Relaxed structures: TiNi4Al5

Films of TiNi4Al5 with (110) faces were cut to different thicknesses. Each has the bulk's composition, and bare surfaces. Indices refer to the conventional cell of the ordered crystal (P4/mmm). The in-plane lattice was held at the bulk's, and all atoms relaxed.

The (110) surface of TiNi4Al5 (P4/mmm), 4.0 Å film, spin-polarized, relaxed in r2SCAN:
20
Lattice="15.434 0 0 0 4.038 0 0 0 15.0089" pbc="T T F"
Al 4.955 0 6.35
Al 7.717 0 6.381
Al 10.479 0 6.35
Al 2.148 0 6.539
Al 13.286 0 6.539
Ti 0 2.019 6.635
Ni 3.627 2.019 6.577
Ni 6.34 2.019 6.591
Ni 9.094 2.019 6.591
Ni 11.807 2.019 6.577
Ti 0 0 8.374
Ni 3.627 0 8.432
Ni 6.34 0 8.418
Ni 9.094 0 8.418
Ni 11.807 0 8.432
Al 2.148 2.019 8.47
Al 13.286 2.019 8.47
Al 7.717 2.019 8.628
Al 4.955 2.019 8.659
Al 10.479 2.019 8.659

The (110) surface of TiNi4Al5 (P4/mmm), 4.0 Å film, spin-polarized, relaxed in PBEsol:
20
Lattice="15.4069 0 0 0 4.0318 0 0 0 15.0089" pbc="T T F"
Al 4.942 0 6.334
Al 10.465 0 6.334
Al 7.703 0 6.363
Al 2.123 0 6.537
Al 13.284 0 6.537
Ti 0 2.016 6.64
Ni 3.615 2.016 6.588
Ni 6.326 2.016 6.601
Ni 9.081 2.016 6.601
Ni 11.791 2.016 6.588
Ti 0 0 8.369
Ni 3.615 0 8.421
Ni 6.326 0 8.408
Ni 9.081 0 8.408
Ni 11.791 0 8.421
Al 2.123 2.016 8.472
Al 13.284 2.016 8.472
Al 7.703 2.016 8.646
Al 4.942 2.016 8.675
Al 10.465 2.016 8.675

The (110) surface of TiNi4Al5 (P4/mmm), 6.0 Å film, relaxed in r2SCAN:
30
Lattice="15.434 0 0 0 4.038 0 0 0 17.0177" pbc="T T F"
Al 4.891 0 6.359
Al 7.717 0 6.384
Al 10.543 0 6.359
Al 2.075 0 6.514
Al 13.359 0 6.514
Ti 0 2.019 6.589
Ni 3.508 2.019 6.603
Ni 6.308 2.019 6.582
Ni 9.126 2.019 6.582
Ni 11.926 2.019 6.603
Ti 0 0 8.509
Ni 3.537 0 8.509
Ni 6.312 0 8.509
Ni 9.122 0 8.509
Ni 11.897 0 8.509
Al 2.036 2.019 8.509
Al 4.903 2.019 8.509
Al 7.717 2.019 8.509
Al 10.531 2.019 8.509
Al 13.398 2.019 8.509
Ti 0 2.019 10.429
Ni 3.508 2.019 10.415
Ni 6.308 2.019 10.436
Ni 9.126 2.019 10.436
Ni 11.926 2.019 10.415
Al 2.075 0 10.503
Al 13.359 0 10.503
Al 7.717 0 10.633
Al 4.891 0 10.659
Al 10.543 0 10.659

The (110) surface of TiNi4Al5 (P4/mmm), 6.0 Å film, relaxed in PBEsol:
30
Lattice="15.4069 0 0 0 4.0318 0 0 0 17.0177" pbc="T T F"
Al 4.874 0 6.359
Al 7.703 0 6.383
Al 10.533 0 6.359
Al 2.052 0 6.511
Al 13.355 0 6.511
Ti 0 2.016 6.61
Ni 3.487 2.016 6.605
Ni 6.292 2.016 6.584
Ni 9.115 2.016 6.584
Ni 11.92 2.016 6.605
Ti 0 0 8.509
Ni 3.517 0 8.509
Ni 6.294 0 8.509
Ni 9.112 0 8.509
Ni 11.89 0 8.509
Al 2.02 2.016 8.509
Al 4.887 2.016 8.509
Al 7.703 2.016 8.509
Al 10.52 2.016 8.509
Al 13.387 2.016 8.509
Ti 0 2.016 10.408
Ni 3.487 2.016 10.413
Ni 6.292 2.016 10.434
Ni 9.115 2.016 10.434
Ni 11.92 2.016 10.413
Al 2.052 0 10.507
Al 13.355 0 10.507
Al 7.703 0 10.635
Al 4.874 0 10.659
Al 10.533 0 10.659

The (110) surface of TiNi4Al5 (P4/mmm), 8.0 Å film, relaxed in r2SCAN:
40
Lattice="15.434 0 0 0 4.038 0 0 0 19.0266" pbc="T T F"
Al 4.878 0 6.388
Al 7.717 0 6.37
Al 10.555 0 6.388
Al 2.053 0 6.499
Al 13.381 0 6.499
Ti 0 2.019 6.587
Ni 3.49 2.019 6.592
Ni 6.31 2.019 6.567
Ni 9.124 2.019 6.567
Ni 11.944 2.019 6.592
Ti 0 0 8.493
Ni 3.472 0 8.547
Ni 6.308 0 8.522
Ni 9.126 0 8.522
Ni 11.962 0 8.547
Al 2.008 2.019 8.486
Al 4.886 2.019 8.491
Al 7.717 2.019 8.489
Al 10.548 2.019 8.491
Al 13.426 2.019 8.486
Al 2.008 0 10.541
Al 4.886 0 10.536
Al 7.717 0 10.537
Al 10.548 0 10.536
Al 13.426 0 10.541
Ti 0 2.019 10.533
Ni 3.472 2.019 10.48
Ni 6.308 2.019 10.505
Ni 9.126 2.019 10.505
Ni 11.962 2.019 10.48
Ti 0 0 12.44
Ni 3.49 0 12.434
Ni 11.944 0 12.434
Ni 6.31 0 12.46
Ni 9.124 0 12.46
Al 2.053 2.019 12.528
Al 13.381 2.019 12.528
Al 4.878 2.019 12.639
Al 10.555 2.019 12.639
Al 7.717 2.019 12.657

The (110) surface of TiNi4Al5 (P4/mmm), 8.0 Å film, relaxed in PBEsol:
40
Lattice="15.4069 0 0 0 4.0318 0 0 0 19.0266" pbc="T T F"
Al 4.862 0 6.384
Al 7.703 0 6.364
Al 10.544 0 6.384
Al 2.029 0 6.497
Al 13.378 0 6.497
Ti 0 2.016 6.61
Ni 3.467 2.016 6.597
Ni 6.293 2.016 6.569
Ni 9.114 2.016 6.569
Ni 11.94 2.016 6.597
Ti 0 0 8.5
Ni 3.455 0 8.545
Ni 6.293 0 8.52
Ni 9.113 0 8.52
Ni 11.951 0 8.545
Al 1.991 2.016 8.494
Al 4.871 2.016 8.493
Al 7.703 2.016 8.491
Al 10.536 2.016 8.493
Al 13.416 2.016 8.494
Al 1.991 0 10.533
Al 4.871 0 10.533
Al 7.703 0 10.536
Al 10.536 0 10.533
Al 13.416 0 10.533
Ti 0 2.016 10.527
Ni 3.455 2.016 10.482
Ni 6.293 2.016 10.506
Ni 9.113 2.016 10.506
Ni 11.951 2.016 10.482
Ti 0 0 12.417
Ni 3.467 0 12.43
Ni 11.94 0 12.43
Ni 6.293 0 12.458
Ni 9.114 0 12.458
Al 2.029 2.016 12.529
Al 13.378 2.016 12.529
Al 4.862 2.016 12.643
Al 10.544 2.016 12.643
Al 7.703 2.016 12.663
